Relaxed structures: CaNiSiGe2

Films of CaNiSiGe2 with (100) faces were cut to different thicknesses. Each has the bulk's composition, and bare surfaces. Indices refer to the conventional cell of the ordered crystal (I4mm). The in-plane lattice was held at the bulk's, and all atoms relaxed.

CaNiSiGe2 (I4mm), relaxed in PBEsol:
{"group": "I4mm", "cell": {"a": 4.205, "c": 9.674}, "sites": [["Ca", "2a", 0, 0, 0.9981], ["Ge", "4b", 0, 0.5, 0.2516], ["Ni", "2a", 0, 0, 0.6407], ["Si", "2a", 0, 0, 0.4126]]}

The (100) surface of CaNiSiGe2 (I4mm), 4.2 Å film, relaxed in r2SCAN:
10
Lattice="4.2268 0 0 0 9.7165 0 0 0 15.1025" pbc="T T F"
Ge 0 2.307 6.131
Si 2.113 0.836 6.512
Ca 2.113 4.915 6.472
Ge 0 7.372 6.543
Ni 2.113 8.331 6.894
Ni 0 3.473 8.208
Ca 0 0.057 8.63
Ge 2.113 2.514 8.559
Si 0 5.694 8.591
Ge 2.113 7.166 8.972

The (100) surface of CaNiSiGe2 (I4mm), 4.2 Å film, relaxed in PBEsol:
10
Lattice="4.2051 0 0 0 9.6737 0 0 0 15.1025" pbc="T T F"
Ge 0 2.297 6.114
Si 2.103 0.818 6.496
Ca 2.103 4.909 6.497
Ge 0 7.341 6.573
Ni 2.103 8.292 6.921
Ni 0 3.455 8.182
Ge 2.103 2.504 8.53
Ca 0 0.073 8.605
Si 0 5.655 8.606
Ge 2.103 7.134 8.989

The (100) surface of CaNiSiGe2 (I4mm), 6.3 Å film, relaxed in r2SCAN:
15
Lattice="4.2268 0 0 0 9.7165 0 0 0 17.2049" pbc="T T F"
Ge 0 2.404 6.368
Ge 0 7.359 6.391
Si 2.113 0.893 6.466
Ca 2.113 4.838 6.571
Ni 2.113 8.364 6.605
Ge 2.113 2.322 8.602
Ni 0 3.45 8.602
Si 0 5.708 8.602
Ge 2.113 7.239 8.602
Ca 0 9.709 8.602
Ca 2.113 4.838 10.634
Ni 2.113 8.364 10.6
Si 2.113 0.893 10.739
Ge 0 2.404 10.837
Ge 0 7.359 10.814

The (100) surface of CaNiSiGe2 (I4mm), 6.3 Å film, relaxed in PBEsol:
15
Lattice="4.2051 0 0 0 9.6737 0 0 0 17.2049" pbc="T T F"
Ge 0 2.399 6.385
Ge 0 7.322 6.395
Si 2.103 0.877 6.469
Ca 2.103 4.819 6.602
Ni 2.103 8.322 6.598
Ge 2.103 2.31 8.602
Ni 0 3.437 8.602
Si 0 5.687 8.602
Ge 2.103 7.224 8.602
Ca 0 9.67 8.602
Ca 2.103 4.819 10.603
Ni 2.103 8.322 10.607
Si 2.103 0.877 10.736
Ge 0 2.399 10.82
Ge 0 7.322 10.81

The (100) surface of CaNiSiGe2 (I4mm), 8.4 Å film, relaxed in r2SCAN:
20
Lattice="4.2268 0 0 0 9.7165 0 0 0 19.3074" pbc="T T F"
Ge 0 2.398 6.327
Si 2.113 0.893 6.463
Ge 0 7.324 6.481
Ca 2.113 4.865 6.578
Ni 2.113 8.379 6.667
Ge 2.113 2.362 8.548
Ni 0 3.472 8.542
Ca 0 0.004 8.618
Si 0 5.716 8.577
Ge 2.113 7.252 8.653
Si 2.113 0.858 10.73
Ge 0 2.393 10.654
Ca 2.113 4.862 10.689
Ge 0 7.221 10.76
Ni 2.113 8.331 10.766
Ni 0 3.521 12.64
Ca 0 0.007 12.73
Ge 2.113 2.465 12.827
Si 0 5.752 12.844
Ge 2.113 7.256 12.98

The (100) surface of CaNiSiGe2 (I4mm), 8.4 Å film, relaxed in PBEsol:
20
Lattice="4.2051 0 0 0 9.6737 0 0 0 19.3074" pbc="T T F"
Ge 0 2.39 6.347
Si 2.103 0.877 6.467
Ge 0 7.295 6.49
Ca 2.103 4.851 6.617
Ni 2.103 8.336 6.668
Ni 0 3.455 8.543
Ca 0 0.006 8.624
Ge 2.103 2.351 8.55
Si 0 5.688 8.588
Ge 2.103 7.227 8.66
Ge 0 2.391 10.648
Si 2.103 0.851 10.72
Ca 2.103 4.843 10.683
Ge 0 7.188 10.757
Ni 2.103 8.292 10.765
Ni 0 3.499 12.639
Ca 0 0.015 12.69
Ge 2.103 2.458 12.817
Si 0 5.714 12.84
Ge 2.103 7.226 12.96
